Relaxed structures: Sr2Pd2In

The amount of Ag in Sr2Pd2In was varied, by putting it in place of one Pd atom in cells of 30 and 10 atoms. In each cell the atoms and the lattice relaxed.

Sr2Pd2In (C2/c), relaxed in PBE (VASP):
{"group": "C2/c", "cell": {"a": 10.57, "b": 6.097, "c": 8.425, "beta": 103.7}, "sites": [["In", "4e", 0, 0.1342, 0.25], ["Pd", "8f", 0.1345, 0.1371, 0.0032], ["Sr", "8f", 0.1485, 0.3598, 0.6476]]}

Sr2Pd2In (C2/c), relaxed in PW91 (SIESTA):
{"group": "C2/c", "cell": {"a": 10.586, "b": 6.056, "c": 8.43, "beta": 104.09}, "sites": [["In", "4e", 0, 0.1383, 0.25], ["Pd", "8f", 0.1364, 0.139, 0.0032], ["Sr", "8f", 0.1479, 0.3569, 0.6473]]}

Ag substituting for Pd in Sr2Pd2In (C2/c), 8.33% Ag, relaxed in PBE (VASP):
30
Lattice="3.3243 -3.0678 8.2067 -1.9915 6.1012 8.1861 -5.3127 -9.1672 0.0046" pbc="T T T"
Sr -3.99 -6.96 1.227
In -0.47 -0.855 2.071
Sr -2.272 -3.921 2.878
Pd -4.881 -8.325 4.113
Pd -2.415 -6.946 4.086
Pd -2.42 -0.847 4.059
Sr -5.016 -5.246 5.298
Sr 0.273 -2.196 5.263
In -1.488 0.809 6.128
In -1.474 -5.294 6.164
Sr -3.275 -8.261 6.96
Sr -3.265 -2.209 6.98
Pd -0.556 -6.972 8.234
Pd -3.411 -5.284 8.175
Pd -5.869 -3.911 8.218
Ag 1.829 -2.193 8.184
Pd -0.615 -0.821 8.221
Pd -3.403 0.815 8.168
Sr -0.748 -3.955 9.441
Sr -0.699 2.178 9.408
In -2.496 -6.956 10.249
In -2.49 -0.835 10.261
Sr -4.273 -3.93 11.089
Sr 1.018 -0.861 11.148
Pd -1.544 -5.296 12.31
Pd -1.558 0.823 12.326
Pd 0.9 2.202 12.279
Sr -1.709 -2.23 13.519
In -3.443 -5.321 14.33
Sr 0.06 0.789 15.173

Ag substituting for Pd in Sr2Pd2In (C2/c), 8.33% Ag, relaxed in PW91 (SIESTA):
30
Lattice="3.3049 -3.0487 8.1858 -2.0192 6.0585 8.1795 -5.3235 -9.1069 0.0228" pbc="T T T"
Sr -4.003 -6.93 1.237
In -0.479 -0.873 2.071
Sr -2.28 -3.912 2.888
Pd -4.881 -8.258 4.123
Pd -2.451 -6.912 4.09
Pd -2.459 -0.855 4.065
Sr -5.048 -5.194 5.304
Sr 0.252 -2.165 5.254
In -1.507 0.825 6.126
In -1.497 -5.235 6.162
Sr -3.297 -8.191 6.966
Sr -3.288 -2.177 6.982
Pd -0.56 -6.94 8.222
Pd -3.467 -5.236 8.177
Pd -5.891 -3.896 8.222
Ag 1.803 -2.177 8.172
Pd -0.623 -0.831 8.211
Pd -3.455 0.82 8.169
Sr -0.783 -3.947 9.426
Sr -0.734 2.145 9.395
In -2.534 -6.937 10.241
In -2.525 -0.857 10.254
Sr -4.312 -3.925 11.09
Sr 0.992 -0.876 11.134
Pd -1.569 -5.252 12.298
Pd -1.578 0.827 12.312
Pd 0.843 2.173 12.259
Sr -1.759 -2.201 13.5
In -3.496 -5.262 14.321
Sr 0.021 0.794 15.151

Ag substituting for Pd in Sr2Pd2In (C2/c), 25% Ag, relaxed in PBE (VASP):
10
Lattice="0.0302 -6.13 0.0297 5.3523 3.0391 -0.0165 -2.0253 -0.0299 8.2459" pbc="T T T"
Pd 1.414 -0.846 0.02
Sr 1.321 -3.969 1.286
In -0.482 -0.874 2.087
Sr 3.037 -0.881 2.962
Pd 2.922 2.194 4.082
Pd 0.461 -5.303 4.158
Sr 0.279 -2.221 5.307
In -1.436 -5.335 6.198
Sr 2.065 0.83 6.964
Ag 1.853 -2.239 8.248

Ag substituting for Pd in Sr2Pd2In (C2/c), 25% Ag, relaxed in r2SCAN (VASP):
10
Lattice="0.0257 -6.0862 0.0306 5.2982 3.021 -0.0197 -2.0084 -0.0325 8.198" pbc="T T T"
Pd 1.396 -0.838 0.016
Sr 1.304 -3.945 1.276
In -0.48 -0.859 2.074
Sr 3.005 -0.878 2.944
Pd 0.442 -5.267 4.134
Pd 2.896 2.181 4.057
Sr 0.273 -2.202 5.275
In -1.432 -5.305 6.163
Sr 2.041 0.828 6.924
Ag 1.833 -2.226 8.2

Ag substituting for Pd in Sr2Pd2In (C2/c), 25% Ag, relaxed in PW91 (SIESTA):
10
Lattice="0.0168 -6.0905 0.0324 5.3617 3.0311 -0.0336 -2.0507 -0.0378 8.2471" pbc="T T T"
Pd 1.423 -0.843 0.013
Sr 1.309 -3.955 1.281
In -0.493 -0.894 2.088
Sr 3.032 -0.889 2.958
Pd 2.892 2.17 4.073
Pd 0.458 -5.255 4.156
Sr 0.252 -2.19 5.3
In -1.467 -5.281 6.2
Sr 2.054 0.838 6.952
Ag 1.818 -2.219 8.242
